Relaxed structures: HfTa2N

In HfTa2N, every Ta atom was replaced by V, Nb or W. Each began in the structure of HfTa2N, and the atoms and the lattice relaxed within its symmetry.

HfTa2N (P4/nmm), relaxed in PBEsol (our DFT code):
{"group": "P4/nmm", "origin": 2, "cell": {"a": 3.261, "c": 11.149}, "sites": [["Hf", "2c", 0.25, 0.25, 0.9013], ["N", "2c", 0.25, 0.25, 0.0963], ["Ta", "2c", 0.25, 0.25, 0.2857], ["Ta", "2c", 0.25, 0.25, 0.5736]]}

HfTa2N (P4/nmm), relaxed in r2SCAN-L (VASP):
{"group": "P4/nmm", "origin": 2, "cell": {"a": 3.289, "c": 11.217}, "sites": [["Hf", "2c", 0.25, 0.25, 0.9], ["N", "2c", 0.25, 0.25, 0.094], ["Ta", "2c", 0.25, 0.25, 0.2852], ["Ta", "2c", 0.25, 0.25, 0.5744]]}

HfTa2N (P4/nmm), relaxed in HSE06 (our DFT code):
{"group": "P4/nmm", "origin": 2, "cell": {"a": 3.289, "c": 11.2}, "sites": [["Hf", "2c", 0.25, 0.25, 0.9028], ["N", "2c", 0.25, 0.25, 0.0973], ["Ta", "2c", 0.25, 0.25, 0.2852], ["Ta", "2c", 0.25, 0.25, 0.5737]]}

HfTa2N (P4/nmm), relaxed in HSE12s+SOC (our DFT code):
{"group": "P4/nmm", "origin": 2, "cell": {"a": 3.286, "c": 11.187}, "sites": [["Hf", "2c", 0.25, 0.25, 0.9025], ["N", "2c", 0.25, 0.25, 0.0968], ["Ta", "2c", 0.25, 0.25, 0.2846], ["Ta", "2c", 0.25, 0.25, 0.5737]]}

HfV2N (P4/nmm), relaxed in PBEsol (our DFT code):
{"group": "P4/nmm", "origin": 2, "cell": {"a": 3.15, "c": 10.084}, "sites": [["Hf", "2c", 0.25, 0.25, 0.8875], ["N", "2c", 0.25, 0.25, 0.1076], ["V", "2c", 0.25, 0.25, 0.3066], ["V", "2c", 0.25, 0.25, 0.5753]]}

HfV2N (P4/nmm), relaxed in r2SCAN-L (VASP):
{"group": "P4/nmm", "origin": 2, "cell": {"a": 3.174, "c": 10.152}, "sites": [["Hf", "2c", 0.25, 0.25, 0.8847], ["N", "2c", 0.25, 0.25, 0.1043], ["V", "2c", 0.25, 0.25, 0.3067], ["V", "2c", 0.25, 0.25, 0.5761]]}

HfV2N (P4/nmm), relaxed in HSE06 (our DFT code):
{"group": "P4/nmm", "origin": 2, "cell": {"a": 3.175, "c": 10.024}, "sites": [["Hf", "2c", 0.25, 0.25, 0.882], ["N", "2c", 0.25, 0.25, 0.1059], ["V", "2c", 0.25, 0.25, 0.3091], ["V", "2c", 0.25, 0.25, 0.576]]}

HfV2N (P4/nmm), relaxed in HSE12s+SOC (our DFT code):
{"group": "P4/nmm", "origin": 2, "cell": {"a": 3.183, "c": 9.934}, "sites": [["Hf", "2c", 0.25, 0.25, 0.881], ["N", "2c", 0.25, 0.25, 0.1062], ["V", "2c", 0.25, 0.25, 0.3094], ["V", "2c", 0.25, 0.25, 0.5758]]}

HfNb2N (P4/nmm), relaxed in PBEsol (our DFT code):
{"group": "P4/nmm", "origin": 2, "cell": {"a": 3.244, "c": 11.205}, "sites": [["Hf", "2c", 0.25, 0.25, 0.9009], ["N", "2c", 0.25, 0.25, 0.0945], ["Nb", "2c", 0.25, 0.25, 0.2858], ["Nb", "2c", 0.25, 0.25, 0.5733]]}

HfNb2N (P4/nmm), relaxed in r2SCAN-L (VASP):
{"group": "P4/nmm", "origin": 2, "cell": {"a": 3.272, "c": 11.288}, "sites": [["Hf", "2c", 0.25, 0.25, 0.8997], ["N", "2c", 0.25, 0.25, 0.0922], ["Nb", "2c", 0.25, 0.25, 0.2857], ["Nb", "2c", 0.25, 0.25, 0.5739]]}

HfNb2N (P4/nmm), relaxed in HSE06 (our DFT code):
{"group": "P4/nmm", "origin": 2, "cell": {"a": 3.284, "c": 11.145}, "sites": [["Hf", "2c", 0.25, 0.25, 0.9], ["N", "2c", 0.25, 0.25, 0.0952], ["Nb", "2c", 0.25, 0.25, 0.2873], ["Nb", "2c", 0.25, 0.25, 0.5748]]}

HfNb2N (P4/nmm), relaxed in HSE12s+SOC (our DFT code):
{"group": "P4/nmm", "origin": 2, "cell": {"a": 3.281, "c": 11.134}, "sites": [["Hf", "2c", 0.25, 0.25, 0.9], ["N", "2c", 0.25, 0.25, 0.0949], ["Nb", "2c", 0.25, 0.25, 0.2869], ["Nb", "2c", 0.25, 0.25, 0.5748]]}

HfW2N (P4/nmm), relaxed in PBEsol (our DFT code):
{"group": "P4/nmm", "origin": 2, "cell": {"a": 3.17, "c": 10.892}, "sites": [["Hf", "2c", 0.25, 0.25, 0.8867], ["N", "2c", 0.25, 0.25, 0.0928], ["W", "2c", 0.25, 0.25, 0.2926], ["W", "2c", 0.25, 0.25, 0.5763]]}

HfW2N (P4/nmm), relaxed in r2SCAN-L (VASP):
{"group": "P4/nmm", "origin": 2, "cell": {"a": 3.187, "c": 11.009}, "sites": [["Hf", "2c", 0.25, 0.25, 0.8853], ["N", "2c", 0.25, 0.25, 0.0908], ["W", "2c", 0.25, 0.25, 0.2923], ["W", "2c", 0.25, 0.25, 0.5762]]}

HfW2N (P4/nmm), relaxed in HSE06 (our DFT code):
{"group": "P4/nmm", "origin": 2, "cell": {"a": 3.178, "c": 10.954}, "sites": [["Hf", "2c", 0.25, 0.25, 0.885], ["N", "2c", 0.25, 0.25, 0.0922], ["W", "2c", 0.25, 0.25, 0.2933], ["W", "2c", 0.25, 0.25, 0.5766]]}

HfW2N (P4/nmm), relaxed in HSE12s+SOC (our DFT code):
{"group": "P4/nmm", "origin": 2, "cell": {"a": 3.175, "c": 10.947}, "sites": [["Hf", "2c", 0.25, 0.25, 0.8856], ["N", "2c", 0.25, 0.25, 0.0923], ["W", "2c", 0.25, 0.25, 0.293], ["W", "2c", 0.25, 0.25, 0.5763]]}

HfW2N (P4/nmm), held on the lattice of HfTa2N, relaxed in PBEsol (our DFT code):
{"group": "P4/nmm", "origin": 2, "cell": {"a": 3.261, "c": 11.148}, "sites": [["Hf", "2c", 0.25, 0.25, 0.8865], ["N", "2c", 0.25, 0.25, 0.0944], ["W", "2c", 0.25, 0.25, 0.2944], ["W", "2c", 0.25, 0.25, 0.5773]]}

HfW2N (P4/nmm), held on the lattice of HfTa2N, relaxed in r2SCAN (our DFT code):
{"group": "P4/nmm", "origin": 2, "cell": {"a": 3.291, "c": 11.156}, "sites": [["Hf", "2c", 0.25, 0.25, 0.8847], ["N", "2c", 0.25, 0.25, 0.0935], ["W", "2c", 0.25, 0.25, 0.2952], ["W", "2c", 0.25, 0.25, 0.5775]]}

HfW2N (P4/nmm), held on the lattice of HfTa2N, relaxed in r2SCAN-L (VASP):
{"group": "P4/nmm", "origin": 2, "cell": {"a": 3.289, "c": 11.217}, "sites": [["Hf", "2c", 0.25, 0.25, 0.8852], ["N", "2c", 0.25, 0.25, 0.0923], ["W", "2c", 0.25, 0.25, 0.2944], ["W", "2c", 0.25, 0.25, 0.5773]]}

HfW2N (P4/nmm), held on the lattice of HfTa2N, relaxed in HSE06 (our DFT code):
{"group": "P4/nmm", "origin": 2, "cell": {"a": 3.288, "c": 11.199}, "sites": [["Hf", "2c", 0.25, 0.25, 0.8842], ["N", "2c", 0.25, 0.25, 0.094], ["W", "2c", 0.25, 0.25, 0.296], ["W", "2c", 0.25, 0.25, 0.578]]}

HfW2N (P4/nmm), held on the lattice of HfTa2N, relaxed in HSE12s+SOC (our DFT code):
{"group": "P4/nmm", "origin": 2, "cell": {"a": 3.286, "c": 11.187}, "sites": [["Hf", "2c", 0.25, 0.25, 0.8846], ["N", "2c", 0.25, 0.25, 0.0941], ["W", "2c", 0.25, 0.25, 0.2956], ["W", "2c", 0.25, 0.25, 0.5776]]}
